Relaxed structures: MgCu4In

In MgCu4In, one Cu atom in 16 was replaced by Fe, Ag or Au. All runs used one cell of 24 atoms, in which the atoms and the lattice relaxed.

Fe substituting for Cu in MgCu4In (F-43m), 1 in 16, spin-polarized, relaxed in r2SCAN:
{"group": "R3m", "cell": {"a": 9.903, "c": 12.116}, "sites": [["Cu", "9b", 0.0842, 0.1685, 0.5409], ["Cu", "9b", 0.1668, 0.3335, 0.7081], ["Cu", "9b", 0.1672, 0.0836, 0.2093], ["Cu", "18c", 0.0846, 0.4176, 0.5418], ["Fe", "3a", 0, 0, 0.3754], ["In", "3a", 0, 0, 0.7484], ["In", "9b", 0.0011, 0.5006, 0.7501], ["Mg", "3a", 0, 0, 0.0012], ["Mg", "9b", 0.1683, 0.3365, 0.333]]}

Fe substituting for Cu in MgCu4In (F-43m), 1 in 16, spin-polarized, relaxed in PBEsol:
{"group": "R3m", "cell": {"a": 9.823, "c": 12.122}, "sites": [["Cu", "9b", 0.0838, 0.1677, 0.5414], ["Cu", "9b", 0.1666, 0.0833, 0.2096], ["Cu", "9b", 0.1669, 0.3339, 0.7083], ["Cu", "18c", 0.0843, 0.4173, 0.5417], ["Fe", "3a", 0, 0, 0.3759], ["In", "3a", 0, 0, 0.7486], ["In", "9b", 0.1676, 0.3352, 0.0826], ["Mg", "3a", 0, 0, 0.0018], ["Mg", "9b", 0.1673, 0.3345, 0.3327]]}

Fe substituting for Cu in MgCu4In (F-43m), 1 in 16, spin-polarized, relaxed in HSE06:
{"group": "R3m", "cell": {"a": 10.049, "c": 12.22}, "sites": [["Cu", "9b", 0.0843, 0.1686, 0.541], ["Cu", "9b", 0.1668, 0.3337, 0.708], ["Cu", "9b", 0.1673, 0.0837, 0.209], ["Cu", "18c", 0.0847, 0.4177, "13/24"], ["Fe", "3a", 0, 0, 0.3755], ["In", "3a", 0, 0, 0.748], ["In", "9b", 0.0022, 0.5011, 0.7504], ["Mg", "3a", 0, 0, 0.0014], ["Mg", "9b", 0.1685, 0.337, 0.3333]]}

Ag substituting for Cu in MgCu4In (F-43m), 1 in 16, relaxed in r2SCAN:
{"group": "R3m", "cell": {"a": 9.899, "c": 12.326}, "sites": [["Ag", "3a", 0, 0, 0.3747], ["Cu", "9b", 0, 0.5, 0.3746], ["Cu", "9b", 0.0841, 0.1681, 0.5487], ["Cu", "9b", 0.1675, 0.0838, 0.2015], ["Cu", "18c", 0.0837, 0.4166, 0.5419], ["In", "3a", 0, 0, 0.7521], ["In", "9b", 0.0047, 0.5024, 0.7506], ["Mg", "3a", 0, 0, 0.9965], ["Mg", "9b", 0.1678, 0.3357, 0.3331]]}

Ag substituting for Cu in MgCu4In (F-43m), 1 in 16, relaxed in PBEsol:
{"group": "R3m", "cell": {"a": 9.861, "c": 12.267}, "sites": [["Ag", "3a", 0, 0, 0.3748], ["Cu", "9b", 0.0001, 0.5, 0.3746], ["Cu", "9b", 0.084, 0.168, 0.5486], ["Cu", "9b", 0.1675, 0.0838, 0.2016], ["Cu", "18c", 0.0837, 0.4166, 0.5419], ["In", "3a", 0, 0, 0.752], ["In", "9b", 0.0044, 0.5022, 0.7505], ["Mg", "3a", 0, 0, 0.9967], ["Mg", "9b", 0.1676, 0.3353, 0.3332]]}

Ag substituting for Cu in MgCu4In (F-43m), 1 in 16, relaxed in HSE06:
{"group": "R3m", "cell": {"a": 9.983, "c": 12.555}, "sites": [["Ag", "3a", 0, 0, 0.3749], ["Cu", "9b", 0.0839, 0.1679, 0.5487], ["Cu", "9b", 0.1667, 0.3335, 0.708], ["Cu", "9b", 0.1674, 0.0837, 0.202], ["Cu", "18c", 0.0836, 0.4166, 0.5419], ["In", "3a", 0, 0, 0.752], ["In", "9b", 0.0045, 0.5023, 0.7507], ["Mg", "3a", 0, 0, 0.9959], ["Mg", "9b", 0.1676, 0.3353, 0.3325]]}

Au substituting for Cu in MgCu4In (F-43m), 1 in 16, relaxed in r2SCAN:
{"group": "R3m", "cell": {"a": 9.893, "c": 12.345}, "sites": [["Au", "3a", 0, 0, 0.3744], ["Cu", "9b", 0.0003, 0.5001, 0.3745], ["Cu", "9b", 0.0841, 0.1682, 0.5492], ["Cu", "9b", 0.1679, 0.0839, 0.2011], ["Cu", "18c", 0.0836, 0.4165, 0.5419], ["In", "3a", 0, 0, 0.7516], ["In", "9b", 0.0063, 0.5032, 0.7506], ["Mg", "3a", 0, 0, 0.9954], ["Mg", "9b", 0.0001, 0.5, 0.0005]]}

Au substituting for Cu in MgCu4In (F-43m), 1 in 16, relaxed in PBEsol:
{"group": "R3m", "cell": {"a": 9.859, "c": 12.282}, "sites": [["Au", "3a", 0, 0, 0.3745], ["Cu", "9b", 0.0003, 0.5002, 0.3746], ["Cu", "9b", 0.0841, 0.1681, 0.549], ["Cu", "9b", 0.1679, 0.084, 0.2012], ["Cu", "18c", 0.0837, 0.4166, 0.5419], ["In", "3a", 0, 0, 0.7516], ["In", "9b", 0.006, 0.503, 0.7505], ["Mg", "3a", 0, 0, 0.9957], ["Mg", "9b", 0.0001, 0.5, 0.0005]]}

Au substituting for Cu in MgCu4In (F-43m), 1 in 16, relaxed in HSE06:
{"group": "R3m", "cell": {"a": 9.968, "c": 12.58}, "sites": [["Au", "3a", 0, 0, 0.3747], ["Cu", "9b", 0.0839, 0.1678, 0.5489], ["Cu", "9b", 0.1667, 0.3334, 0.7079], ["Cu", "9b", 0.1677, 0.0839, 0.2019], ["Cu", "18c", 0.0836, 0.4165, 0.5419], ["In", "3a", 0, 0, 0.7512], ["In", "9b", 0.0055, 0.5028, 0.7507], ["Mg", "3a", 0, 0, 0.9948], ["Mg", "9b", 0.0014, 0.5007, 0.9998]]}
